Relaxed structures: ZrH2

A uniaxial stress strained ZrH2 along [100]. Positive strain is tensile. The atoms and the rest of the lattice relaxed, so that the only stress is the imposed one.

ZrH2 (I4/mmm), relaxed in optB88-vdW (SIESTA):
{"group": "I4/mmm", "cell": {"a": 3.532, "c": 4.437}, "sites": [["H", "4d", 0, 0.5, 0.25], ["Zr", "2a", 0, 0, 0]]}

ZrH2 (I4/mmm), -1.2% uniaxial strain along [100], relaxed in PBEsol (our DFT code):
{"group": "Immm", "cell": {"a": 3.474, "b": 3.517, "c": 4.372}, "sites": [["H", "4j", 0, 0.5, 0.248], ["Zr", "2a", 0, 0, 0]]}

ZrH2 (I4/mmm), -1.2% uniaxial strain along [100], relaxed in r2SCAN (our DFT code):
{"group": "Immm", "cell": {"a": 3.482, "b": 3.527, "c": 4.458}, "sites": [["H", "4j", 0, 0.5, 0.2483], ["Zr", "2a", 0, 0, 0]]}

ZrH2 (I4/mmm), -2.4% uniaxial strain along [100], relaxed in PBEsol (our DFT code):
{"group": "Immm", "cell": {"a": 3.432, "b": 3.518, "c": 4.417}, "sites": [["H", "4j", 0, 0.5, 0.246], ["Zr", "2a", 0, 0, 0]]}

ZrH2 (I4/mmm), -2.4% uniaxial strain along [100], relaxed in r2SCAN (our DFT code):
{"group": "Immm", "cell": {"a": 3.44, "b": 3.532, "c": 4.499}, "sites": [["H", "4j", 0, 0.5, 0.2464], ["Zr", "2a", 0, 0, 0]]}

ZrH2 (I4/mmm), -3.6% uniaxial strain along [100], relaxed in PBEsol (our DFT code):
{"group": "Immm", "cell": {"a": 3.39, "b": 3.519, "c": 4.473}, "sites": [["H", "4j", 0, 0.5, 0.2439], ["Zr", "2a", 0, 0, 0]]}

ZrH2 (I4/mmm), -3.6% uniaxial strain along [100], relaxed in PBE (VASP):
{"group": "Immm", "cell": {"a": 3.413, "b": 3.548, "c": 4.542}, "sites": [["H", "4j", 0, 0.5, 0.2442], ["Zr", "2a", 0, 0, 0]]}

ZrH2 (I4/mmm), -3.6% uniaxial strain along [100], relaxed in r2SCAN (our DFT code):
{"group": "Immm", "cell": {"a": 3.398, "b": 3.538, "c": 4.553}, "sites": [["H", "4j", 0, 0.5, 0.2444], ["Zr", "2a", 0, 0, 0]]}

ZrH2 (I4/mmm), -3.6% uniaxial strain along [100], relaxed in optB88-vdW (SIESTA):
{"group": "Immm", "cell": {"a": 3.405, "b": 3.542, "c": 4.575}, "sites": [["H", "4j", 0, 0.5, 0.2442], ["Zr", "2a", 0, 0, 0]]}

ZrH2 (I4/mmm), -3.6% uniaxial strain along [100], other dimensions held, relaxed in PBEsol (our DFT code):
{"group": "Immm", "cell": {"a": 3.39, "b": 3.516, "c": 4.332}, "sites": [["H", "4j", 0, 0.5, 0.2436], ["Zr", "2a", 0, 0, 0]]}

ZrH2 (I4/mmm), -3.6% uniaxial strain along [100], other dimensions held, relaxed in r2SCAN (our DFT code):
{"group": "Immm", "cell": {"a": 3.398, "b": 3.524, "c": 4.423}, "sites": [["H", "4j", 0, 0.5, 0.2445], ["Zr", "2a", 0, 0, 0]]}
